Relaxed structures: In3Al5N8

One point defect at a time was put into In3Al5N8: N vacancy (site 2 of 8); N vacancy (site 3 of 8); N vacancy (site 6 of 8). The perfect cell has 32 atoms. Its lattice was held, and the atoms relaxed.

A neutral N vacancy (site 2 of 8) in In3Al5N8 (Pm), 32-atom cell, relaxed in r2SCAN:
31
Lattice="0 -6.5014 0 -5.6849 -3.2507 0.0052 0.0097 3.2507 -10.574" pbc="T T T"
Al -0.946 0 -10.568
Al -1.017 -3.251 -10.468
N -4.734 -3.251 -10.152
N -4.799 0 -10.214
N -1.921 -1.615 -9.934
N -1.921 1.615 -9.934
In -4.769 -6.501 -8.035
In -4.747 -3.251 -8.017
Al -1.894 -4.884 -7.937
Al -1.894 -1.618 -7.937
N -3.64 -4.888 -7.351
N -3.64 -1.613 -7.351
N -1.089 -3.251 -7.275
N -1.073 0 -7.277
Al -0.949 -3.251 -5.294
Al -0.938 0 -5.328
In -3.781 -4.891 -5.222
In -3.781 -1.61 -5.222
N -1.721 -4.886 -4.734
N -1.721 -1.615 -4.734
N -4.931 -6.501 -4.472
N -4.915 -3.251 -4.486
Al -4.79 -6.501 -2.563
Al -4.619 -3.251 -2.626
In -1.724 -5.056 -2.546
In -1.724 -1.445 -2.546
N -3.896 -4.878 -2.001
N -3.896 -1.624 -2.001
N -0.843 -3.251 -1.849
Al -3.828 -8.122 -0.099
Al -3.828 -4.88 -0.099

A neutral N vacancy (site 2 of 8) in In3Al5N8 (Pm), 32-atom cell, relaxed in PBEsol:
31
Lattice="0 -6.5106 0 -5.6763 -3.2553 0.0013 0.0024 3.2553 -10.5715" pbc="T T T"
Al -0.953 0 -10.559
Al -1.023 -3.255 -10.466
N -4.732 -3.255 -10.154
N -4.795 0 -10.224
N -1.926 -1.617 -9.932
N -1.926 1.617 -9.932
In -4.77 -6.511 -8.043
In -4.748 -3.255 -8.019
Al -1.896 -4.891 -7.938
Al -1.896 -1.619 -7.938
N -3.649 -4.896 -7.352
N -3.649 -1.615 -7.352
N -1.095 -3.255 -7.275
N -1.078 0 -7.276
Al -0.955 -3.255 -5.298
Al -0.945 0 -5.327
In -3.786 -4.897 -5.227
In -3.786 -1.614 -5.227
N -1.728 -4.893 -4.732
N -1.728 -1.618 -4.732
N -4.926 -6.511 -4.474
N -4.913 -3.255 -4.481
Al -4.777 -6.511 -2.564
In -1.721 -5.062 -2.553
Al -4.602 -3.255 -2.623
In -1.721 -1.449 -2.553
N -3.879 -4.888 -2.001
N -3.879 -1.622 -2.001
N -0.846 -3.255 -1.851
Al -3.815 -8.133 -0.094
Al -3.815 -4.888 -0.094

A neutral N vacancy (site 3 of 8) in In3Al5N8 (Pm), 32-atom cell, spin-polarized, relaxed in r2SCAN:
31
Lattice="0 -6.5014 0 -5.6849 -3.2507 0.0052 0.0097 3.2507 -10.574" pbc="T T T"
Al -0.903 -3.234 -10.53
Al -0.903 -0.017 -10.53
N -4.695 -3.253 -10.168
N -4.695 0.002 -10.168
N -1.869 -1.625 -9.904
In -4.71 -6.499 -8.039
In -4.71 -3.253 -8.039
Al -1.857 -1.625 -7.918
Al -1.735 -4.876 -7.847
N -3.536 -4.876 -7.41
N -3.608 -1.625 -7.334
N -1.015 -3.209 -7.219
N -1.015 -0.041 -7.219
In -3.801 -4.876 -5.281
Al -0.95 -3.224 -5.295
Al -0.95 -0.026 -5.295
In -3.838 -1.625 -5.217
N -1.735 -4.876 -4.771
N -1.774 -1.625 -4.713
N -4.941 -6.474 -4.478
N -4.941 -3.278 -4.478
Al -4.819 -6.473 -2.577
In -1.879 -4.876 -2.636
Al -4.819 -3.279 -2.577
In -1.936 -1.625 -2.573
N -4.017 -8.127 -2.073
N -3.921 -4.876 -1.986
N -0.84 -3.244 -1.811
N -0.84 -0.006 -1.811
Al -3.893 -8.127 -0.191
Al -3.776 -4.876 -0.08

A neutral N vacancy (site 3 of 8) in In3Al5N8 (Pm), 32-atom cell, spin-polarized, relaxed in PBEsol:
31
Lattice="0 -6.5106 0 -5.6763 -3.2553 0.0013 0.0024 3.2553 -10.5715" pbc="T T T"
Al -0.917 -3.231 -10.524
Al -0.917 -0.024 -10.524
N -4.695 -3.252 -10.161
N -4.695 -0.003 -10.161
N -1.879 -1.628 -9.905
In -4.712 -6.51 -8.036
In -4.712 -3.256 -8.036
Al -1.769 -4.883 -7.865
Al -1.863 -1.628 -7.93
N -3.561 -4.883 -7.398
N -3.616 -1.628 -7.334
N -1.028 -3.224 -7.239
N -1.028 -0.031 -7.239
In -3.808 -4.883 -5.272
Al -0.952 -3.236 -5.305
Al -0.952 -0.02 -5.305
In -3.835 -1.628 -5.222
N -1.741 -4.883 -4.776
N -1.77 -1.628 -4.731
N -4.934 -6.49 -4.476
N -4.934 -3.276 -4.476
Al -4.799 -6.487 -2.569
In -1.871 -4.883 -2.643
Al -4.799 -3.279 -2.569
In -1.914 -1.628 -2.598
N -3.98 -8.138 -2.048
N -3.907 -4.883 -1.987
N -0.841 -3.25 -1.812
N -0.841 -0.006 -1.812
Al -3.87 -8.138 -0.159
Al -3.764 -4.883 -0.077

A neutral N vacancy (site 6 of 8) in In3Al5N8 (Pm), 32-atom cell, spin-polarized, relaxed in r2SCAN:
31
Lattice="0 -6.5014 0 -5.6849 -3.2507 0.0052 0.0097 3.2507 -10.574" pbc="T T T"
Al -0.854 -3.262 -10.562
Al -0.854 0.011 -10.562
Al -3.606 -1.625 -10.47
N -4.62 -3.228 -10.176
N -4.62 -0.022 -10.176
N -1.73 -1.625 -9.862
N -1.822 1.625 -9.942
In -4.75 -6.489 -8.02
Al -1.87 -4.876 -7.96
In -4.75 -3.263 -8.02
Al -1.822 -1.625 -7.916
N -3.601 -1.625 -7.417
N -3.615 -4.876 -7.343
N -1.063 -3.272 -7.253
N -1.063 0.022 -7.253
Al -0.994 -3.287 -5.308
In -3.805 -1.625 -5.302
Al -0.994 0.036 -5.308
In -3.842 -4.876 -5.218
N -1.75 -1.625 -4.789
N -1.8 -4.876 -4.657
N -4.965 -6.534 -4.514
N -4.965 -3.218 -4.514
In -1.833 -1.625 -2.656
Al -4.877 -6.634 -2.639
Al -4.877 -3.118 -2.639
In -2.244 -4.876 -2.444
N -3.894 -1.625 -2.004
N -0.842 -3.291 -1.842
N -0.842 0.04 -1.842
Al -3.718 -8.127 -0.09

A neutral N vacancy (site 6 of 8) in In3Al5N8 (Pm), 32-atom cell, spin-polarized, relaxed in PBEsol:
31
Lattice="0 -6.5106 0 -5.6763 -3.2553 0.0013 0.0024 3.2553 -10.5715" pbc="T T T"
Al -0.875 -3.266 -10.554
Al -0.875 0.01 -10.554
Al -3.637 -1.628 -10.475
N -4.632 -3.236 -10.182
N -4.632 -0.019 -10.182
N -1.763 -1.628 -9.881
N -1.833 1.628 -9.937
In -4.751 -6.497 -8.024
Al -1.868 -4.883 -7.958
In -4.751 -3.269 -8.024
Al -1.829 -1.628 -7.921
N -3.613 -1.628 -7.414
N -3.62 -4.883 -7.346
N -1.069 -3.273 -7.255
N -1.069 0.018 -7.255
Al -0.985 -3.287 -5.309
In -3.805 -1.628 -5.298
Al -0.985 0.031 -5.309
In -3.826 -4.883 -5.229
N -1.749 -1.628 -4.789
N -1.784 -4.883 -4.667
N -4.945 -6.532 -4.5
N -4.945 -3.234 -4.5
In -1.828 -1.628 -2.662
Al -4.853 -6.645 -2.622
Al -4.853 -3.121 -2.622
In -2.227 -4.883 -2.479
N -3.874 -1.628 -1.992
N -0.847 -3.296 -1.843
N -0.847 0.041 -1.843
Al -3.71 -8.138 -0.079
